Relaxed structures: HfZrS4

In a sheet of HfZrS4, every Hf atom was replaced by V, Mo or Sn. Each began in the structure of HfZrS4, and the atoms and the in-plane lattice relaxed within its symmetry.

A sheet of MoZrS4, unstable to distortion according to a learned potential, relaxed in PBEsol (VASP):
6
Lattice="0 -5.8621 0 3.3726 0 0 0 0 15.8649" pbc="T T F"
S 0 -3.829 6.427
S 1.686 -1.052 6.385
Mo 1.686 -2.931 7.932
Zr 0 0 7.932
S 0 -2.033 9.438
S 1.686 -4.81 9.48

A sheet of MoZrS4, held on the lattice of HfZrS4, spin-polarized, relaxed in PBEsol (VASP):
6
Lattice="0 -6.2542 0 3.6134 0 0 0 0 15.9214" pbc="T T F"
S 1.807 -1.114 6.536
S 0 -4.074 6.586
Mo 1.807 -3.127 7.961
Zr 0 0 7.961
S 0 -2.18 9.335
S 1.807 -5.14 9.386
